Relaxed structures: HfZrAsP

In HfZrAsP, one Zr atom in 8 was replaced by Na, Ti or Nb. All runs used one cell of 32 atoms, in which the atoms and the lattice relaxed.

HfZrAsP (P63mc), relaxed in PBEsol:
{"group": "P6_3mc", "cell": {"a": 3.693, "c": 12.576}, "sites": [["As", "2b", "1/3", "2/3", 0.3632], ["Hf", "2b", "1/3", "2/3", 0.9998], ["P", "2a", 0, 0, 0.1096], ["Zr", "2b", "1/3", "2/3", 0.7231]]}

HfZrAsP (P63mc), relaxed in HISS:
{"group": "P6_3mc", "cell": {"a": 3.714, "c": 12.592}, "sites": [["As", "2b", "1/3", "2/3", 0.637], ["Hf", "2b", "1/3", "2/3", 0.0004], ["P", "2a", 0, 0, 0.3902], ["Zr", "2b", "1/3", "2/3", 0.2767]]}

HfZrAsP (P63mc), relaxed in HSE06:
{"group": "P6_3mc", "cell": {"a": 3.719, "c": 12.632}, "sites": [["As", "2b", "1/3", "2/3", 0.3629], ["Hf", "2b", "1/3", "2/3", 0.9997], ["P", "2a", 0, 0, 0.1099], ["Zr", "2b", "1/3", "2/3", 0.7232]]}

Na substituting for Zr in HfZrAsP (P63mc), 1 in 8, relaxed in r2SCAN:
{"group": "P3m1", "cell": {"a": 7.491, "c": 12.694}, "sites": [["As", "1a", 0, 0, 0.637], ["As", "1c", "2/3", "1/3", 0.1367], ["As", "3d", 0.0008, 0.5004, 0.6376], ["As", "3d", 0.1694, 0.3389, 0.1333], ["Hf", "1a", 0, 0, 0.0033], ["Hf", "1c", "2/3", "1/3", 0.5062], ["Hf", "3d", 0.0037, 0.5018, 0.001], ["Hf", "3d", 0.167, 0.334, 0.5019], ["Na", "1a", 0, 0, 0.2671], ["P", "1b", "1/3", "2/3", 0.391], ["P", "1b", "1/3", "2/3", 0.8882], ["P", "3d", 0.3333, 0.1667, 0.8915], ["P", "3d", 0.3364, 0.1682, 0.3918], ["Zr", "1c", "2/3", "1/3", 0.7767], ["Zr", "3d", 0.0015, 0.5007, 0.276], ["Zr", "3d", 0.1655, 0.331, 0.7764]]}

Na substituting for Zr in HfZrAsP (P63mc), 1 in 8, relaxed in PBEsol:
{"group": "P3m1", "cell": {"a": 7.401, "c": 12.639}, "sites": [["As", "1a", 0, 0, 0.6377], ["As", "1c", "2/3", "1/3", 0.137], ["As", "3d", 0.0004, 0.5002, 0.638], ["As", "3d", 0.1696, 0.3392, 0.1338], ["Hf", "1a", 0, 0, 0.0025], ["Hf", "1c", "2/3", "1/3", 0.5051], ["Hf", "3d", 0.0029, 0.5015, 0.0007], ["Hf", "3d", 0.1669, 0.3338, 0.502], ["Na", "1a", 0, 0, 0.2667], ["P", "1b", "1/3", "2/3", 0.3908], ["P", "1b", "1/3", "2/3", 0.8884], ["P", "3d", 0.3334, 0.1667, 0.8912], ["P", "3d", 0.3347, 0.1674, 0.3909], ["Zr", "1c", "2/3", "1/3", 0.7769], ["Zr", "3d", 0.001, 0.5005, 0.2764], ["Zr", "3d", 0.1657, 0.3313, 0.7768]]}

Na substituting for Zr in HfZrAsP (P63mc), 1 in 8, relaxed in HISS:
{"group": "P3m1", "cell": {"a": 7.453, "c": 12.648}, "sites": [["As", "1a", 0, 0, 0.6374], ["As", "1c", "2/3", "1/3", 0.1371], ["As", "3d", 0.0007, 0.5004, 0.6381], ["As", "3d", 0.1695, 0.3391, 0.1337], ["Hf", "1a", 0, 0, 0.0036], ["Hf", "1c", "2/3", "1/3", 0.5064], ["Hf", "3d", 0.004, 0.502, 0.0011], ["Hf", "3d", 0.1673, 0.3345, 0.5018], ["Na", "1a", 0, 0, 0.267], ["P", "1b", "1/3", "2/3", 0.3904], ["P", "1b", "1/3", "2/3", 0.8874], ["P", "3d", 0.3333, "1/6", 0.8912], ["P", "3d", 0.3363, 0.1682, 0.3911], ["Zr", "1c", "2/3", "1/3", 0.7768], ["Zr", "3d", 0.0019, 0.501, 0.2761], ["Zr", "3d", 0.1651, 0.3302, 0.7763]]}

Na substituting for Zr in HfZrAsP (P63mc), 1 in 8, relaxed in HSE06:
{"group": "P3m1", "cell": {"a": 7.46, "c": 12.688}, "sites": [["As", "1a", 0, 0, 0.6377], ["As", "1c", "2/3", "1/3", 0.1373], ["As", "3d", 0.0006, 0.5003, 0.6382], ["As", "3d", 0.1695, 0.3391, 0.1339], ["Hf", "1a", 0, 0, 0.0033], ["Hf", "1c", "2/3", "1/3", 0.5059], ["Hf", "3d", 0.0037, 0.5018, 0.0009], ["Hf", "3d", 0.1671, 0.3341, 0.5017], ["Na", "1a", 0, 0, 0.2669], ["P", "1b", "1/3", "2/3", 0.3904], ["P", "1b", "1/3", "2/3", 0.8875], ["P", "3d", 0.3334, 0.1667, 0.8911], ["P", "3d", 0.3359, 0.1679, 0.3908], ["Zr", "1c", "2/3", "1/3", 0.7769], ["Zr", "3d", 0.0016, 0.5008, 0.2763], ["Zr", "3d", 0.1652, 0.3304, 0.7765]]}

Ti substituting for Zr in HfZrAsP (P63mc), 1 in 8, relaxed in r2SCAN:
{"group": "P3m1", "cell": {"a": 7.452, "c": 12.586}, "sites": [["As", "1a", 0, 0, 0.6364], ["As", "1c", "2/3", "1/3", 0.1374], ["As", "3d", 0.1634, 0.3269, 0.1395], ["As", "3d", 0.5005, 0.0011, 0.6354], ["Hf", "1a", 0, 0, 0.0017], ["Hf", "1c", "2/3", "1/3", 0.4973], ["Hf", "3d", 0.0006, 0.5003, 0.0021], ["Hf", "3d", 0.166, 0.3319, 0.4995], ["P", "1b", "1/3", "2/3", 0.3907], ["P", "1b", "1/3", "2/3", 0.8917], ["P", "3d", 0.3265, 0.1633, 0.387], ["P", "3d", 0.3337, 0.1669, 0.8914], ["Ti", "1a", 0, 0, 0.279], ["Zr", "1c", "2/3", "1/3", 0.7764], ["Zr", "3d", 0.0008, 0.5004, 0.2764], ["Zr", "3d", 0.1669, 0.3337, 0.7766]]}

Ti substituting for Zr in HfZrAsP (P63mc), 1 in 8, relaxed in PBEsol:
{"group": "P3m1", "cell": {"a": 7.364, "c": 12.53}, "sites": [["As", "1a", 0, 0, 0.6367], ["As", "1c", "2/3", "1/3", 0.1378], ["As", "3d", 0.163, 0.3261, 0.14], ["As", "3d", 0.5006, 0.0012, 0.6358], ["Hf", "1a", 0, 0, 0.0011], ["Hf", "1c", "2/3", "1/3", 0.4966], ["Hf", "3d", 0.0007, 0.5004, 0.0021], ["Hf", "3d", 0.166, 0.3321, 0.4994], ["P", "1b", "1/3", "2/3", 0.3904], ["P", "1b", "1/3", "2/3", 0.8914], ["P", "3d", 0.326, 0.163, 0.3864], ["P", "3d", 0.3339, 0.167, 0.8911], ["Ti", "1a", 0, 0, 0.2791], ["Zr", "1c", "2/3", "1/3", 0.7767], ["Zr", "3d", 0.0009, 0.5005, 0.2766], ["Zr", "3d", 0.1669, 0.3338, 0.7769]]}

Ti substituting for Zr in HfZrAsP (P63mc), 1 in 8, relaxed in HISS:
{"group": "P3m1", "cell": {"a": 7.405, "c": 12.542}, "sites": [["As", "1a", 0, 0, 0.6369], ["As", "1c", "2/3", "1/3", 0.138], ["As", "3d", 0.163, 0.326, 0.1403], ["As", "3d", 0.5006, 0.0012, 0.6358], ["Hf", "1a", 0, 0, 0.0015], ["Hf", "1c", "2/3", "1/3", 0.4968], ["Hf", "3d", 0.0006, 0.5003, 0.0023], ["Hf", "3d", 0.1659, 0.3318, 0.4994], ["P", "1b", "1/3", "2/3", 0.3903], ["P", "1b", "1/3", "2/3", 0.8914], ["P", "3d", 0.326, 0.163, 0.3862], ["P", "3d", 0.3339, 0.1669, 0.8909], ["Ti", "1a", 0, 0, 0.2793], ["Zr", "1c", "2/3", "1/3", 0.7764], ["Zr", "3d", 0.001, 0.5005, 0.2764], ["Zr", "3d", 0.1669, 0.3339, 0.7766]]}

Ti substituting for Zr in HfZrAsP (P63mc), 1 in 8, relaxed in HSE06:
{"group": "P3m1", "cell": {"a": 7.415, "c": 12.584}, "sites": [["As", "1a", 0, 0, 0.637], ["As", "1c", "2/3", "1/3", 0.1381], ["As", "3d", 0.1631, 0.3261, 0.1403], ["As", "3d", 0.5006, 0.0012, 0.636], ["Hf", "1a", 0, 0, 0.0012], ["Hf", "1c", "2/3", "1/3", 0.4967], ["Hf", "3d", 0.0006, 0.5003, 0.0021], ["Hf", "3d", 0.166, 0.3319, 0.4993], ["P", "1b", "1/3", "2/3", 0.3901], ["P", "1b", "1/3", "2/3", 0.8912], ["P", "3d", 0.3261, 0.163, 0.3861], ["P", "3d", 0.3339, 0.1669, 0.8908], ["Ti", "1a", 0, 0, 0.2793], ["Zr", "1c", "2/3", "1/3", 0.7766], ["Zr", "3d", 0.001, 0.5005, 0.2766], ["Zr", "3d", 0.1669, 0.3338, 0.7768]]}

Nb substituting for Zr in HfZrAsP (P63mc), 1 in 8, relaxed in r2SCAN:
{"group": "P3m1", "cell": {"a": 7.461, "c": 12.569}, "sites": [["As", "1a", 0, 0, 0.6365], ["As", "1c", "2/3", "1/3", 0.1377], ["As", "3d", 0.1641, 0.3281, 0.1388], ["As", "3d", 0.5001, 0.0001, 0.6354], ["Hf", "1a", 0, 0, 0.0013], ["Hf", "1c", "2/3", "1/3", 0.4979], ["Hf", "3d", 0.1651, 0.3303, 0.4986], ["Hf", "3d", 0.5001, 0.0002, 0.0015], ["Nb", "1a", 0, 0, 0.2829], ["P", "1b", "1/3", "2/3", 0.3909], ["P", "1b", "1/3", "2/3", 0.892], ["P", "3d", 0.3309, 0.1654, 0.3883], ["P", "3d", 0.3336, 0.1668, 0.8909], ["Zr", "1c", "2/3", "1/3", 0.7759], ["Zr", "3d", 0.0012, 0.5006, 0.2764], ["Zr", "3d", 0.1674, 0.3347, 0.7766]]}

Nb substituting for Zr in HfZrAsP (P63mc), 1 in 8, relaxed in PBEsol:
{"group": "P3m1", "cell": {"a": 7.375, "c": 12.511}, "sites": [["As", "1a", 0, 0, 0.6368], ["As", "1c", "2/3", "1/3", 0.1381], ["As", "3d", 0.1639, 0.3278, 0.1391], ["As", "3d", 0.5001, 0.0002, 0.6357], ["Hf", "1a", 0, 0, 0.0007], ["Hf", "1c", "2/3", "1/3", 0.4975], ["Hf", "3d", 0.1653, 0.3307, 0.4987], ["Hf", "3d", 0.5001, 0.0003, 0.0014], ["Nb", "1a", 0, 0, 0.2821], ["P", "1b", "1/3", "2/3", 0.3906], ["P", "1b", "1/3", "2/3", 0.8916], ["P", "3d", 0.3307, 0.1654, 0.388], ["P", "3d", 0.3337, 0.1669, 0.8905], ["Zr", "1c", "2/3", "1/3", 0.7762], ["Zr", "3d", 0.0012, 0.5006, 0.2767], ["Zr", "3d", 0.1673, 0.3346, 0.7769]]}

Nb substituting for Zr in HfZrAsP (P63mc), 1 in 8, relaxed in HISS:
{"group": "P3m1", "cell": {"a": 7.418, "c": 12.515}, "sites": [["As", "1a", 0, 0, 0.6371], ["As", "1c", "2/3", "1/3", 0.1384], ["As", "3d", 0, 0.5, 0.6357], ["As", "3d", 0.1637, 0.3274, 0.1395], ["Hf", "1a", 0, 0, 0.0012], ["Hf", "1c", "2/3", "1/3", 0.4976], ["Hf", "3d", 0.1648, 0.3296, 0.4982], ["Hf", "3d", 0.5, 0.0001, 0.0017], ["Nb", "1a", 0, 0, 0.2837], ["P", "1b", "1/3", "2/3", 0.3905], ["P", "1b", "1/3", "2/3", 0.8916], ["P", "3d", 0.3314, 0.1657, 0.3878], ["P", "3d", 0.3338, 0.1669, 0.8903], ["Zr", "1c", "2/3", "1/3", 0.7756], ["Zr", "3d", 0.0014, 0.5007, 0.2765], ["Zr", "3d", 0.1675, 0.335, 0.7766]]}

Nb substituting for Zr in HfZrAsP (P63mc), 1 in 8, relaxed in HSE06:
{"group": "P3m1", "cell": {"a": 7.429, "c": 12.555}, "sites": [["As", "1a", 0, 0, 0.6372], ["As", "1c", "2/3", "1/3", 0.1385], ["As", "3d", 0.1638, 0.3275, 0.1396], ["As", "3d", 0.5, 0.0001, 0.6359], ["Hf", "1a", 0, 0, 0.0009], ["Hf", "1c", "2/3", "1/3", 0.4975], ["Hf", "3d", 0.165, 0.33, 0.4983], ["Hf", "3d", 0.5001, 0.0002, 0.0015], ["Nb", "1a", 0, 0, 0.2832], ["P", "1b", "1/3", "2/3", 0.3904], ["P", "1b", "1/3", "2/3", 0.8914], ["P", "3d", 0.3311, 0.1655, 0.3876], ["P", "3d", 0.3338, 0.1669, 0.8902], ["Zr", "1c", "2/3", "1/3", 0.7759], ["Zr", "3d", 0.0013, 0.5007, 0.2766], ["Zr", "3d", 0.1675, 0.3349, 0.7768]]}
